Relaxed structures: Hf4ZrN5

Biaxial strain was applied to Hf4ZrN5 in the (010) plane. Positive strain is tensile. Indices refer to the conventional cell of the ordered crystal (C2/m). On the cubic axes of the simpler crystal in which Zr and Hf aren't told apart, (010) is of the type {110}. The atoms and the rest of the lattice relaxed, so that the only stress is the imposed one.

Hf4ZrN5 (started in R-3m), relaxed in AM05 (SIESTA):
{"group": "C2/m", "cell": {"a": 5.526, "b": 3.192, "c": 13.163, "beta": 97.99}, "sites": [["Hf", "4i", 0.1, 0, 0.2996], ["Hf", "4i", 0.1999, 0.5, 0.0991], ["N", "2a", 0, 0, 0], ["N", "4i", 0.1002, 0.5, 0.8008], ["N", "4i", 0.2015, 0, 0.6047], ["Zr", "2d", 0, 0.5, 0.5]]}

Hf4ZrN5 (R-3m), +1% biaxial strain in the (010) plane, relaxed in PBEsol (VASP):
{"group": "C2/m", "cell": {"a": 5.568, "b": 3.163, "c": 13.267, "beta": 98.0}, "sites": [["Hf", "4i", 0.0996, 0, 0.2993], ["Hf", "4i", 0.1999, 0.5, 0.099], ["N", "2a", 0, 0, 0], ["N", "4i", 0.1003, 0.5, 0.801], ["N", "4i", 0.2017, 0, 0.6052], ["Zr", "2d", 0, 0.5, 0.5]]}

Hf4ZrN5 (R-3m), +1% biaxial strain in the (010) plane, relaxed in AM05 (SIESTA):
{"group": "C2/m", "cell": {"a": 5.581, "b": 3.17, "c": 13.295, "beta": 97.98}, "sites": [["Hf", "4i", 0.0998, 0, 0.2995], ["Hf", "4i", 0.2001, 0.5, 0.099], ["N", "2a", 0, 0, 0], ["N", "4i", 0.1002, 0.5, 0.8009], ["N", "4i", 0.2016, 0, 0.605], ["Zr", "2d", 0, 0.5, 0.5]]}

Hf4ZrN5 (R-3m), +2% biaxial strain in the (010) plane, relaxed in PBEsol (VASP):
{"group": "C2/m", "cell": {"a": 5.623, "b": 3.141, "c": 13.398, "beta": 98.0}, "sites": [["Hf", "4i", 0.0994, 0, 0.2992], ["Hf", "4i", 0.2, 0.5, 0.0989], ["N", "2a", 0, 0, 0], ["N", "4i", 0.1003, 0.5, 0.801], ["N", "4i", 0.2017, 0, 0.6055], ["Zr", "2d", 0, 0.5, 0.5]]}

Hf4ZrN5 (R-3m), +2% biaxial strain in the (010) plane, relaxed in AM05 (SIESTA):
{"group": "C2/m", "cell": {"a": 5.637, "b": 3.148, "c": 13.426, "beta": 97.98}, "sites": [["Hf", "4i", 0.0992, 0, 0.2995], ["Hf", "4i", 0.1999, 0.5, 0.099], ["N", "2a", 0, 0, 0], ["N", "4i", 0.1004, 0.5, 0.8009], ["N", "4i", 0.2018, 0, 0.6052], ["Zr", "2d", 0, 0.5, 0.5]]}

Hf4ZrN5 (R-3m), +3% biaxial strain in the (010) plane, relaxed in PBEsol (VASP):
{"group": "C2/m", "cell": {"a": 5.678, "b": 3.122, "c": 13.529, "beta": 98.0}, "sites": [["Hf", "4i", 0.0992, 0, 0.2992], ["Hf", "4i", 0.2002, 0.5, 0.0989], ["N", "2a", 0, 0, 0], ["N", "4i", 0.1002, 0.5, 0.801], ["N", "4i", 0.2018, 0, 0.6058], ["Zr", "2d", 0, 0.5, 0.5]]}

Hf4ZrN5 (R-3m), +3% biaxial strain in the (010) plane, relaxed in AM05 (SIESTA):
{"group": "C2/m", "cell": {"a": 5.692, "b": 3.128, "c": 13.558, "beta": 97.98}, "sites": [["Hf", "4i", 0.0988, 0, 0.2994], ["Hf", "4i", 0.2002, 0.5, 0.0989], ["N", "2a", 0, 0, 0], ["N", "4i", 0.1004, 0.5, 0.8009], ["N", "4i", 0.202, 0, 0.6056], ["Zr", "2d", 0, 0.5, 0.5]]}

Hf4ZrN5 (R-3m), +3% biaxial strain in the (010) plane, other dimensions held, relaxed in PBEsol (VASP):
{"group": "C2/m", "cell": {"a": 5.678, "b": 3.185, "c": 13.529, "beta": 98.0}, "sites": [["Hf", "4i", 0.0994, 0, 0.2993], ["Hf", "4i", 0.2001, 0.5, 0.0988], ["N", "2a", 0, 0, 0], ["N", "4i", 0.1003, 0.5, 0.8011], ["N", "4i", 0.2019, 0, 0.6061], ["Zr", "2d", 0, 0.5, 0.5]]}

Hf4ZrN5 (R-3m), +3% biaxial strain in the (010) plane, other dimensions held, relaxed in AM05 (SIESTA):
{"group": "C2/m", "cell": {"a": 5.692, "b": 3.192, "c": 13.558, "beta": 97.98}, "sites": [["Hf", "4i", 0.0993, 0, 0.2996], ["Hf", "4i", 0.2001, 0.5, 0.0989], ["N", "2a", 0, 0, 0], ["N", "4i", 0.1003, 0.5, 0.8009], ["N", "4i", 0.202, 0, 0.6058], ["Zr", "2d", 0, 0.5, 0.5]]}
